Orthorhombic ScGeNO2 from first principles

ScGeNO2 was built from LaGeNO2 (Imma; itself made from LaTiNO2 by substitution) by replacing La by Sc.

How was it computed?
Structure relaxed by HSE06 in our DFT code. Relaxed separately: r2SCAN (our DFT code) and the machine-learned potential MACE-MPA-0.

Computing times, on virtual CPUs of a shared AMD EPYC server
Method | k-points | One run
HSE06 (our DFT code) | 6×6×6 | 77 s on 2 CPUs
HSE06 (VASP) | 3×3×3 | not given
r2SCAN (our DFT code) | 6×6×6 | 28 s on 1 CPU
mBJ (VASP) | 6×6×6 | not given
TASK (VASP) | 6×6×6 | not given
MACE-MPA-0 | n/a | under 1 s on 1 CPU
One run is the wall time to compute the 10-atom cell from scratch, at fixed geometry with those k-points, plus any analysis of its bands, orbitals and charges, which differs between methods. Semilocal runs correct the energies, forces and stresses of HSE06 (VASP) for a coarse k-mesh, and a single run's time leaves them out.

A machine-learned potential finds that this structure, once disturbed, distorts and gains at least 102 meV per atom.

Where are the atoms?
The crystal is orthorhombic (Imma). Its primitive cell in extended XYZ format, in Å:
10
Lattice="-2.5934 3.6732 2.6077 2.5934 -3.6732 2.6077 2.5934 3.6732 -2.6077" pbc="T T T"
N 2.593 1.837 0.621
N 0 1.837 1.987
O 1.297 -0.505 1.304
O -1.297 4.178 1.304
O 1.297 3.168 -1.304
O 1.297 4.178 1.304
Ge 0 0 2.608
Ge 2.593 0 0
Sc 0 5.51 0.088
Sc 2.593 -1.837 2.519

What is known of its stability?
At 0 K, PBEsol in our DFT code finds it unstable, with imaginary vibration at the zone centre (down to 230i cm⁻¹).

What does the calculation predict?
Property | Method and value
Band gap (eV) | HSE06 gives 2.53, r2SCAN gives 1.58
Formation energy (eV/atom) | HSE06 gives −1.731, r2SCAN gives −1.856, MACE-MPA-0 gives −1.768
Volume per atom (Å³) | HSE06 gives 9.94, r2SCAN gives 10.00, MACE-MPA-0 gives 10.27
Harmonic-mean electron mass (m_e) | r2SCAN gives 0.909

In HSE06 the gap is direct; the valence edge is mainly N p; the conduction edge is mainly Sc d and Ge s.